Relaxed structures: Be2C

In Be2C, every C atom was replaced by Si or Ge. Each began in the structure of Be2C, and the atoms and the lattice relaxed within its symmetry.

Be2Si (Fm-3m), unstable to distortion according to a learned potential, relaxed in PBE (VASP):
{"group": "Fm-3m", "cell": {"a": 5.285}, "sites": [["Be", "8c", 0.25, 0.25, 0.25], ["Si", "4a", 0, 0, 0]]}
